Relaxed structures: ZnTiO3

Superlattices of ZnTiO3 and CdTiO3 were built with (0001) interfaces. Each has n planes of Zn and then n of Cd, and n was varied. Each stands free: its atoms and lattice relaxed, so the two kinds of layer share one in-plane lattice. The two pure crystals are given unstrained, in the same structure.

ZnTiO3 (R3c), relaxed in BEEF-vdW (VASP):
{"group": "R3c", "cell": {"a": 5.163, "c": 13.988}, "sites": [["O", "18b", 0.0434, 0.341, 0.2835], ["Ti", "6a", 0, 0, 0.2224], ["Zn", "6a", 0, 0, 0.4991]]}

ZnCdTi2O6 (R3), 1 + 1 superlattice, relaxed in HSE06 (VASP):
{"group": "R3", "cell": {"a": 5.22, "c": 13.781}, "sites": [["Cd", "3a", 0, 0, 0.9872], ["O", "9b", 0.0005, 0.6234, 0.4539], ["O", "9b", 0.0813, 0.3426, 0.284], ["Ti", "3a", 0, 0, 0.2195], ["Ti", "3a", 0, 0, 0.7233], ["Zn", "3a", 0, 0, 0.5004]]}

ZnCdTi2O6 (R3), 1 + 1 superlattice, relaxed in PBEsol (GPAW):
{"group": "R3", "cell": {"a": 5.207, "c": 13.754}, "sites": [["Cd", "3a", 0, 0, 0.0123], ["O", "9b", 0.0016, 0.628, 0.546], ["O", "9b", 0.0111, 0.4123, 0.0491], ["Ti", "3a", 0, 0, 0.2773], ["Ti", "3a", 0, 0, 0.7814], ["Zn", "3a", 0, 0, 0.4994]]}

ZnCdTi2O6 (R3), 1 + 1 superlattice, relaxed in r2SCAN (VASP):
{"group": "R3", "cell": {"a": 5.232, "c": 13.784}, "sites": [["Cd", "3a", 0, 0, 0.9871], ["O", "9b", 0.0409, 0.707, 0.7875], ["O", "9b", 0.0814, 0.3439, 0.2843], ["Ti", "3a", 0, 0, 0.2188], ["Ti", "3a", 0, 0, 0.7227], ["Zn", "3a", 0, 0, 0.5003]]}

ZnCdTi2O6 (R3), 1 + 1 superlattice, relaxed in BEEF-vdW (VASP):
{"group": "R3", "cell": {"a": 5.302, "c": 14.065}, "sites": [["Cd", "3a", 0, 0, 0.9888], ["O", "9b", 0.0024, 0.6269, 0.4532], ["O", "9b", 0.0797, 0.3418, 0.2832], ["Ti", "3a", 0, 0, 0.2214], ["Ti", "3a", 0, 0, 0.725], ["Zn", "3a", 0, 0, 0.5]]}

ZnCdTi2O6 (R3), 2 + 2 superlattice, relaxed in HSE06 (VASP):
{"group": "R3", "cell": {"a": 5.22, "c": 27.52}, "sites": [["Cd", "3a", 0, 0, 0.7443], ["Cd", "3a", 0, 0, 0.9929], ["O", "9b", 0.0025, 0.6263, 0.4777], ["O", "9b", 0.0029, 0.3792, 0.2258], ["O", "9b", 0.0067, 0.414, 0.727], ["O", "9b", 0.0072, 0.5914, 0.9749], ["Ti", "3a", 0, 0, 0.1128], ["Ti", "3a", 0, 0, 0.3611], ["Ti", "3a", 0, 0, 0.6085], ["Ti", "3a", 0, 0, 0.8606], ["Zn", "3a", 0, 0, 0.2493], ["Zn", "3a", 0, 0, 0.4986]]}

ZnCdTi2O6 (R3), 2 + 2 superlattice, relaxed in PBEsol (GPAW):
{"group": "R3", "cell": {"a": 5.207, "c": 27.463}, "sites": [["Cd", "3a", 0, 0, 0.7445], ["Cd", "3a", 0, 0, 0.9931], ["O", "9b", 0.0046, 0.6308, 0.4778], ["O", "9b", 0.0051, 0.3762, 0.2257], ["O", "9b", 0.0085, 0.4116, 0.7272], ["O", "9b", 0.0091, 0.596, 0.975], ["Ti", "3a", 0, 0, 0.1126], ["Ti", "3a", 0, 0, 0.3607], ["Ti", "3a", 0, 0, 0.608], ["Ti", "3a", 0, 0, 0.8603], ["Zn", "3a", 0, 0, 0.2493], ["Zn", "3a", 0, 0, 0.4989]]}

ZnCdTi2O6 (R3), 2 + 2 superlattice, relaxed in r2SCAN (VASP):
{"group": "R3", "cell": {"a": 5.233, "c": 27.5}, "sites": [["Cd", "3a", 0, 0, 0.744], ["Cd", "3a", 0, 0, 0.9926], ["O", "9b", 0.0038, 0.3766, 0.2259], ["O", "9b", 0.004, 0.6299, 0.4779], ["O", "9b", 0.008, 0.4143, 0.7273], ["O", "9b", 0.0082, 0.5922, 0.9752], ["Ti", "3a", 0, 0, 0.1126], ["Ti", "3a", 0, 0, 0.3608], ["Ti", "3a", 0, 0, 0.608], ["Ti", "3a", 0, 0, 0.8603], ["Zn", "3a", 0, 0, 0.249], ["Zn", "3a", 0, 0, 0.4981]]}

ZnCdTi2O6 (R3), 2 + 2 superlattice, relaxed in BEEF-vdW (VASP):
{"group": "R3", "cell": {"a": 5.303, "c": 28.07}, "sites": [["Cd", "3a", 0, 0, 0.7451], ["Cd", "3a", 0, 0, 0.9933], ["O", "9b", 0.0001, 0.6277, 0.4774], ["O", "9b", 0.0007, 0.3757, 0.2256], ["O", "9b", 0.0056, 0.412, 0.7266], ["O", "9b", 0.0065, 0.5919, 0.9745], ["Ti", "3a", 0, 0, 0.1136], ["Ti", "3a", 0, 0, 0.3617], ["Ti", "3a", 0, 0, 0.6092], ["Ti", "3a", 0, 0, 0.862], ["Zn", "3a", 0, 0, 0.2492], ["Zn", "3a", 0, 0, 0.4974]]}

CdTiO3 (R3c), relaxed in HSE06 (VASP):
{"group": "R3c", "cell": {"a": 5.349, "c": 13.671}, "sites": [["Cd", "6a", 0, 0, 0.4841], ["O", "18b", 0.0793, 0.3349, 0.2886], ["Ti", "6a", 0, 0, 0.2221]]}

CdTiO3 (R3c), relaxed in BEEF-vdW (VASP):
{"group": "R3c", "cell": {"a": 5.44, "c": 13.976}, "sites": [["Cd", "6a", 0, 0, 0.0142], ["O", "18b", 0.0003, 0.4105, 0.0459], ["Ti", "6a", 0, 0, 0.2759]]}
